Relaxed structures: SnSi7C8

In SnSi7C8, every Sn atom was replaced by Ge, Zr or Hf. Each began in the structure of SnSi7C8, and the atoms and the lattice relaxed within its symmetry.

SnSi7C8 (P3m1), relaxed in PBE (VASP):
{"group": "P3m1", "cell": {"a": 3.155, "c": 20.758}, "sites": [["C", "1a", 0, 0, 0.259], ["C", "1a", 0, 0, 0.5021], ["C", "1a", 0, 0, 0.7453], ["C", "1a", 0, 0, 0.9872], ["C", "1b", "1/3", "2/3", 0.1396], ["C", "1b", "1/3", "2/3", 0.6233], ["C", "1c", "2/3", "1/3", 0.3802], ["C", "1c", "2/3", "1/3", 0.8665], ["Si", "1a", 0, 0, 0.3504], ["Si", "1a", 0, 0, 0.5935], ["Si", "1a", 0, 0, 0.8367], ["Si", "1b", "1/3", "2/3", 0.229], ["Si", "1b", "1/3", "2/3", 0.7151], ["Si", "1c", "2/3", "1/3", 0.4719], ["Si", "1c", "2/3", "1/3", 0.9583], ["Sn", "1a", 0, 0, 0.0939]]}

ZrSi7C8 (P3m1), unstable to distortion according to a learned potential, relaxed in PBE (VASP):
{"group": "P3m1", "cell": {"a": 3.148, "c": 20.882}, "sites": [["C", "1a", 0, 0, 0.2605], ["C", "1a", 0, 0, 0.5024], ["C", "1a", 0, 0, 0.7441], ["C", "1a", 0, 0, 0.9852], ["C", "1b", "1/3", "2/3", 0.1419], ["C", "1b", "1/3", "2/3", 0.6229], ["C", "1c", "2/3", "1/3", 0.3812], ["C", "1c", "2/3", "1/3", 0.8643], ["Si", "1a", 0, 0, 0.352], ["Si", "1a", 0, 0, 0.5938], ["Si", "1a", 0, 0, 0.8355], ["Si", "1b", "1/3", "2/3", 0.231], ["Si", "1b", "1/3", "2/3", 0.7145], ["Si", "1c", "2/3", "1/3", 0.4728], ["Si", "1c", "2/3", "1/3", 0.9565], ["Zr", "1a", 0, 0, 0.0934]]}
